Orthorhombic SbNO2H6 from first principles

SbNO2H6 was built from SbNO2F6 (Cmmm) by replacing F by H.

We optimised the atoms and lattice with plane-wave r2SCAN+D3(BJ) in our DFT code, keeping the symmetry. We then ran LDA (VASP) on the result. For comparison we relaxed it with rVV10 (our DFT code).

Computing times, on virtual CPUs of a shared AMD EPYC server
Method | k-points | One run
r2SCAN+D3(BJ) (our DFT code) | 7×7×6 | 27 s on 1 CPU
rVV10 (our DFT code) | 7×7×6 | 18 s on 1 CPU
LDA (VASP) | 7×7×6 | not given
r2SCAN+D3(BJ)-ATM (our DFT code) | 7×7×6 | 16 s on 1 CPU
HSE03 (our DFT code) | 4×4×3 | 44 s on 1 CPU
HSE06+D3(BJ) (VASP) | 4×4×3 | not given
One run is the wall time to compute the 10-atom cell from scratch, at fixed geometry with those k-points, plus any analysis of its bands, orbitals and charges, which differs between methods.

The cell's proportions changed by 46% as it relaxed. A machine-learned potential finds that this structure, once disturbed, distorts and gains at least 467 meV per atom. The density of states is a broadened average over interpolated bands, and can be 20% or more from the value at the Fermi level itself.

The crystal is orthorhombic (Cmmm). Its primitive cell in POSCAR format:
SbNO2H6
1.0
3.2944 -2.5418 0
3.2944 2.5418 0
0 0 6.32
N O H Sb
1 2 6 1
Direct
0.5 0.5 0.5
0.73 0.27 0.5
0.27 0.73 0.5
0.5908 0.4092 0
0.4092 0.5908 0
0.188 0.188 0.1974
0.812 0.812 0.8026
0.812 0.812 0.1974
0.188 0.188 0.8026
0 0 0

Property | r2SCAN+D3(BJ) | rVV10 | LDA
Formation energy (eV/atom) | 0.556 | 0.511 | n/a
Volume per atom (Å³) | 10.58 | 10.85 | n/a
Bulk modulus (GPa) | n/a | 14 | n/a
Density of states at E_F (states/eV per atom) | 0.63 | 0.69 | 0.57
Shear modulus (GPa) | n/a | 6 | n/a

It has no band gap in r2SCAN+D3(BJ), and the states at the Fermi level are mainly O p and N p. The hybrid HSE06+D3(BJ) in our DFT code has no result, as its relaxation didn't settle in 14 steps.

At 0 K, r2SCAN+D3(BJ) finds it unstable, with imaginary vibration at the zone centre (down to 866i cm⁻¹). In r2SCAN+D3(BJ) it is unstable against its elements.